Relaxed structures: CoSbS

In CoSbS, a fraction x of the Sb atoms was replaced by As. Every composition used one cell of 12 atoms with 4 of these sites, and the atoms and the lattice relaxed.

Co2SbAsS2 (P21), relaxed in PBEsol (VASP):
{"group": "P2_1", "cell": {"a": 5.631, "b": 5.635, "c": 5.639, "beta": 91.0}, "sites": [["As", "2a", 0.3771, 0.6247, 0.3746], ["Co", "2a", 0.008, 0.9835, 0.7258], ["Co", "2a", 0.4788, 0.0132, 0.2447], ["S", "2a", 0.1245, 0.1251, 0.379], ["S", "2a", 0.38, 0.8805, 0.8637], ["Sb", "2a", 0.1296, 0.3729, 0.8783]]}
